P6TeSe5 (P3m1)

This crystal was built from Bi6TeSe5 (P3m1; itself made from BiSe by substitution) by replacing Bi by P.

VASP relaxed the cell in PBE+D3(BJ), with PBE PAW potentials (P, Se, Te), a 450 eV cutoff, Gaussian smearing of 0.1 eV.

Computing times, on virtual CPUs of a shared server
Method | k-points | One run
PBE+D3(BJ) (VASP) | 8×8×1 | 3.1 min on 1 CPU
One run is the wall time to compute the 12-atom cell from scratch, at fixed geometry with those k-points, plus any analysis of its bands, orbitals and charges, which differs between methods.

A machine-learned potential finds that this structure, once disturbed, distorts and gains at least 12 meV per atom. The formation energy's elemental references include orthorhombic P.

Method | Formation energy (eV/atom) | Volume per atom (Å³)
PBE+D3(BJ) | 0.070 | 19.86

It has no band gap in PBE+D3(BJ).

In PBE+D3(BJ) it is unstable against its elements.

data_P6TeSe5
_symmetry_space_group_name_H-M 'P3m1'
_symmetry_Int_Tables_number 156
_cell_length_a 3.626
_cell_length_b 3.626
_cell_length_c 20.922
_cell_angle_alpha 90
_cell_angle_beta 90
_cell_angle_gamma 120
loop_
_atom_site_label
_atom_site_fract_x
_atom_site_fract_y
_atom_site_fract_z
Se1 0 0 0.6404
Se2 0.6667 0.3333 0.2063
Se3 0.3333 0.6667 0.7862
Se4 0.6667 0.3333 0.9319
Se5 0.3333 0.6667 0.0631
Te1 0 0 0.3641
P1 0.6667 0.3333 0.4832
P2 0.3333 0.6667 0.5365
P3 0.6667 0.3333 0.7083
P4 0.3333 0.6667 0.2856
P5 0 0 0.865
P6 0 0 0.1294

Te has 3 P at 2.66 Å.